Relaxed structures: Fe7Pt

In Fe7Pt, every Fe atom was replaced by Mn, Ni, Mo or Ru. Each began in the structure of Fe7Pt, and the atoms and the lattice relaxed within its symmetry.

Fe7Pt (P4/mmm), spin-polarized, relaxed in WC (Quantum ESPRESSO):
{"group": "P4/mmm", "cell": {"a": 4.057, "c": 5.779}, "sites": [["Fe", "1b", 0, 0, 0.5], ["Fe", "1c", 0.5, 0.5, 0], ["Fe", "1d", 0.5, 0.5, 0.5], ["Fe", "4i", 0, 0.5, 0.262], ["Pt", "1a", 0, 0, 0]]}

Fe7Pt (P4/mmm), spin-polarized, relaxed in r2SCAN (VASP):
{"group": "P4/mmm", "cell": {"a": 4.103, "c": 5.841}, "sites": [["Fe", "1b", 0, 0, 0.5], ["Fe", "1c", 0.5, 0.5, 0], ["Fe", "1d", 0.5, 0.5, 0.5], ["Fe", "4i", 0, 0.5, 0.2594], ["Pt", "1a", 0, 0, 0]]}

Fe7Pt (P4/mmm), spin-polarized, relaxed in OFR2 (VASP):
{"group": "P4/mmm", "cell": {"a": 4.065, "c": 5.771}, "sites": [["Fe", "1b", 0, 0, 0.5], ["Fe", "1c", 0.5, 0.5, 0], ["Fe", "1d", 0.5, 0.5, 0.5], ["Fe", "4i", 0, 0.5, 0.2606], ["Pt", "1a", 0, 0, 0]]}

Ni7Pt (P4/mmm), spin-polarized, relaxed in PBEsol (VASP):
{"group": "P4/mmm", "cell": {"a": 3.539, "c": 7.045}, "sites": [["Ni", "1b", 0, 0, 0.5], ["Ni", "1c", 0.5, 0.5, 0], ["Ni", "1d", 0.5, 0.5, 0.5], ["Ni", "4i", 0, 0.5, 0.2603], ["Pt", "1a", 0, 0, 0]]}

Ru7Pt (P4/mmm), relaxed in PBEsol (VASP):
{"group": "P4/mmm", "cell": {"a": 3.781, "c": 7.578}, "sites": [["Pt", "1a", 0, 0, 0], ["Ru", "1b", 0, 0, 0.5], ["Ru", "1c", 0.5, 0.5, 0], ["Ru", "1d", 0.5, 0.5, 0.5], ["Ru", "4i", 0, 0.5, 0.2533]]}

Ru7Pt (P4/mmm), relaxed in WC (Quantum ESPRESSO):
{"group": "P4/mmm", "cell": {"a": 3.79, "c": 7.596}, "sites": [["Pt", "1a", 0, 0, 0], ["Ru", "1b", 0, 0, 0.5], ["Ru", "1c", 0.5, 0.5, 0], ["Ru", "1d", 0.5, 0.5, 0.5], ["Ru", "4i", 0, 0.5, 0.2534]]}

Ru7Pt (P4/mmm), relaxed in r2SCAN (VASP):
{"group": "P4/mmm", "cell": {"a": 3.803, "c": 7.623}, "sites": [["Pt", "1a", 0, 0, 0], ["Ru", "1b", 0, 0, 0.5], ["Ru", "1c", 0.5, 0.5, 0], ["Ru", "1d", 0.5, 0.5, 0.5], ["Ru", "4i", 0, 0.5, 0.2535]]}

Ru7Pt (P4/mmm), relaxed in OFR2 (VASP):
{"group": "P4/mmm", "cell": {"a": 3.788, "c": 7.593}, "sites": [["Pt", "1a", 0, 0, 0], ["Ru", "1b", 0, 0, 0.5], ["Ru", "1c", 0.5, 0.5, 0], ["Ru", "1d", 0.5, 0.5, 0.5], ["Ru", "4i", 0, 0.5, 0.2534]]}

Ni7Pt (P4/mmm), held on the lattice of Fe7Pt, spin-polarized, relaxed in PBEsol (VASP):
{"group": "P4/mmm", "cell": {"a": 4.048, "c": 5.759}, "sites": [["Ni", "1b", 0, 0, 0.5], ["Ni", "1c", 0.5, 0.5, 0], ["Ni", "1d", 0.5, 0.5, 0.5], ["Ni", "4i", 0, 0.5, 0.268], ["Pt", "1a", 0, 0, 0]]}
